Computed properties of CaLa3Te4 (Cmmm)

CaLa3Te4 was derived from SrLa3Te4 (Cmmm) by replacing Sr by Ca.

Method
We optimised the atoms and lattice with plane-wave r2SCAN in VASP, keeping the symmetry. For comparison we relaxed it with PBEsol (VASP) and the machine-learned potential PET-MAD-S 1.6.

Computing times, on virtual CPUs of a shared Intel Xeon server
Method | k-points | One run
r2SCAN (VASP) | 5×5×8 | 2.6 min on 8 CPUs
PBEsol (VASP) | 5×5×8 | 4.5 min on 2 CPUs
PET-MAD-S 1.6 | n/a | under 1 s on 1 CPU
One run is the wall time to compute the 8-atom cell from scratch, at fixed geometry with those k-points, plus any analysis of its bands, orbitals and charges, which differs between methods.

The density of states is a broadened average over interpolated bands, and can be 20% or more from the value at the Fermi level itself.

Structure
The crystal is orthorhombic (Cmmm). Its primitive cell in fractional coordinates:
a, b, c = 7.925, 7.925, 4.555 Å; α, β, γ = 90°, 90°, 109.28°
Ca 0 0 0
Te 0.2428 0.2428 0.5
Te 0.7572 0.7572 0.5
Te 0.754 0.246 0
Te 0.246 0.754 0
La 0.5 0.5 0
La 0 0.5 0.5
La 0.5 0 0.5

Properties
Property | Method and value
Formation energy (eV/atom) | r2SCAN gives −1.838, PBEsol gives −1.592, PET-MAD-S 1.6 gives −1.818
Volume per atom (Å³) | r2SCAN gives 33.76, PBEsol gives 32.22, PET-MAD-S 1.6 gives 33.32
Bulk modulus (GPa) | PET-MAD-S 1.6 gives 50
Density of states at E_F (states/eV per atom) | r2SCAN gives 0.57, PBEsol gives 0.57

It has no band gap in r2SCAN, and the states at the Fermi level are mainly La d and La f.

Stability
At 0 K, PET-MAD-S 1.6 finds it unstable, with imaginary vibration at the zone centre (down to 77i cm⁻¹).